Crystal record: Mg4CdHgO6 (P2/m)

Mg4CdHgO6 was derived from Mg4CdZnO6 (P2/m; itself made from Mg2ZnO3 by substitution) by replacing Zn by Hg.

Method
Quantum ESPRESSO relaxed the cell in LDA, with GBRV 1.5 ultrasoft LDA pseudopotentials, cutoffs of 45 Ry for the orbitals and 360 Ry for the density, and Gaussian smearing of 0.02 eV. That geometry also served for the hybrid HSE06@PBE (GPAW). A copy was also relaxed with the machine-learned potential PET-OMat-S.

Computing times, on virtual CPUs of a shared server
Method | k-points | One run
LDA (Quantum ESPRESSO) | 5×8×3 | 3.1 min on 2 CPUs
mBJ (VASP) | 5×8×3 | not given
HSE06@PBE (GPAW) | 3×5×2 | not given
PET-OMat-S | n/a | under 1 s on 1 CPU
One run is the wall time to compute the 12-atom cell from scratch, at fixed geometry with those k-points, plus any analysis of its bands, orbitals and charges, which differs between methods.

Spin-orbit coupling is left out of the properties listed below, though the crystal holds Hg.

Structure
The crystal is monoclinic (P2/m). Its primitive cell in JSON:
{"lattice_angstrom": [[5.2863, 0.0, -0.0192], [0.0, 3.0557, 0.0], [-0.0285, 0.0, 7.7292]], "species": ["O", "O", "O", "O", "O", "O", "Mg", "Mg", "Mg", "Mg", "Hg", "Cd"], "fractional": [[0.3354, 0.0, 0.1984], [0.1753, 0.5, 0.7949], [0.0, 0.0, 0.5], [0.8247, 0.5, 0.2051], [0.6646, 0.0, 0.8016], [0.5, 0.5, 0.5], [0.3343, 0.0, 0.6526], [0.1648, 0.5, 0.3449], [0.8352, 0.5, 0.6551], [0.6657, 0.0, 0.3474], [0.0, 0.0, 0.0], [0.5, 0.5, 0.0]]}

Properties
Property | Method and value
Band gap (eV) | LDA gives 1.21, HSE06@PBE gives 2.67
Formation energy (eV/atom) | LDA gives −2.260
Volume per atom (Å³) | LDA gives 10.40, PET-OMat-S gives 11.18
Harmonic-mean electron mass (m_e) | LDA gives 0.268

In LDA the gap is indirect; the valence edge is mainly O p; the conduction edge is mainly O p, O s and Hg s.

Stability
At 0 K, PET-OMat-S finds almost no stiffness against one strain.